Hexagonal SrRh6Sn3As from first principles

The starting structure is a calculated one, made by putting other elements into a structure from the Materials Project or the Crystallography Open Database and relaxing it with the learned potential PET-OMat.

How was it computed?
The geometry is from r2SCAN (VASP, 450 eV cutoff) under symmetry constraints. Values from PBEsol (Quantum ESPRESSO) and the machine-learned potential PET-OMAD-S follow a separate relaxation.

Computing times, on virtual CPUs of a shared Intel Xeon server
Method | k-points | One run
r2SCAN (VASP) | 5×5×8 | not given
r2SCAN (GPAW) | 5×5×8 | 14 min on 8 CPUs
PBEsol (Quantum ESPRESSO) | 5×5×8 | not given
v2-sregTM (VASP) | 5×5×8 | not given
rSCAN (VASP) | 5×5×8 | not given
PET-OMAD-S | n/a | under 1 s on 1 CPU
One run is the wall time to compute the 11-atom cell from scratch, at fixed geometry with those k-points, plus any analysis of its bands, orbitals and charges, which differs between methods.

The density of states is a broadened average over interpolated bands, and can be 20% or more from the value at the Fermi level itself. The k-mesh alone can make changes of about 3% in the density of states, so its trend here is hardly resolved.

Where are the atoms?
The crystal is hexagonal (P-6m2). Its primitive cell in POSCAR format:
SrRh6Sn3As
1.0
3.7532 6.5007 0
3.7532 -6.5007 0
0 0 -4.0113
As Sr Rh Sn
1 1 6 3
Direct
0.3333 0.6667 0
0 0 0
0.5243 0.4757 0
0.9514 0.4757 0
0.5243 0.0486 0
0.2097 0.7903 0.5
0.5805 0.7903 0.5
0.2097 0.4195 0.5
0.8044 0.1956 0.5
0.3912 0.1956 0.5
0.8044 0.6088 0.5

What does the calculation predict?
Formation energy (eV/atom): r2SCAN gives −0.567, PBEsol gives −0.551, PET-OMAD-S gives −0.540
Volume per atom (Å³): r2SCAN gives 17.79, PBEsol gives 17.43, PET-OMAD-S gives 17.41
Bulk modulus (GPa): PET-OMAD-S gives 152
Density of states within 0.4 eV of E_F (states/eV per atom): r2SCAN gives 0.42, PBEsol gives 0.44

It has no band gap in r2SCAN, and the states at the Fermi level are mainly Rh d.

What is known of its stability?
At 0 K, PET-OMAD-S finds no imaginary vibration in a supercell of 22 atoms.